Orthorhombic Cd3Zn2SeTe4 from first principles

The starting structure is that of CdTe (F-43m), with 2/5 of the Cd replaced by Zn and 1/5 of the Te replaced by Se in one ordered arrangement.

How was it computed?
Structure relaxed by HSE06 in our DFT code. Also run on that structure: r2SCAN+SOC (our DFT code). Relaxed separately: r2SCAN (our DFT code).

Computing times, on virtual CPUs of a shared AMD EPYC server
Method | k-points | One run
HSE06 (our DFT code) | 6×6×6 | 1.8 min on 12 CPUs
HSE06 (VASP) | 4×4×4 | not given
r2SCAN (our DFT code) | 6×6×6 | 3.5 min on 1 CPU
MS0 (VASP) | 6×6×6 | not given
r2SCAN+SOC (our DFT code) | 6×6×6 | 2 min on 4 CPUs
HISS (our DFT code) | 4×4×4 | 97 s on 4 CPUs
One run is the wall time to compute the 10-atom cell from scratch, at fixed geometry with those k-points, plus any analysis of its bands, orbitals and charges, which differs between methods. Semilocal runs correct the energies, forces and stresses of HSE06 (VASP) and HISS (our DFT code) for a coarse k-mesh, and a single run's time leaves them out.

What does the calculation predict?
Property | Method and value
Band gap (eV) | HSE06 gives 1.54, r2SCAN gives 1.16, r2SCAN+SOC gives 0.91
Formation energy (eV/atom) | HSE06 gives −0.626, r2SCAN gives −0.589
Volume per atom (Å³) | HSE06 gives 31.40, r2SCAN gives 31.15
Harmonic-mean electron mass (m_e) | r2SCAN gives 0.099, r2SCAN+SOC gives 0.091

In HSE06 the gap is direct; the valence edge is mainly Te p; the conduction edge is mainly Te s, Cd s and Zn s. PBEsol in our DFT code disagrees on the formation energy, giving −0.413 eV/atom.

What is known of its stability?
At 0 K, PBEsol in our DFT code finds no imaginary vibration at the zone centre.

Where are the atoms?
data_Cd3Zn2SeTe4
_symmetry_space_group_name_H-M 'Imm2'
_symmetry_Int_Tables_number 44
_cell_length_a 4.445
_cell_length_b 4.463
_cell_length_c 31.661
_cell_angle_alpha 90
_cell_angle_beta 90
_cell_angle_gamma 90
loop_
_atom_site_label
_atom_site_fract_x
_atom_site_fract_y
_atom_site_fract_z
Zn1 0 0 0.4045
Zn2 0 0 0.5931
Se1 0 0.5 0.0532
Cd1 0 0 0.006
Cd2 0 0 0.8029
Cd3 0 0 0.1941
Te1 0.5 0 0.3574
Te2 0 0.5 0.2483
Te3 0.5 0 0.1394
Te4 0 0.5 0.4512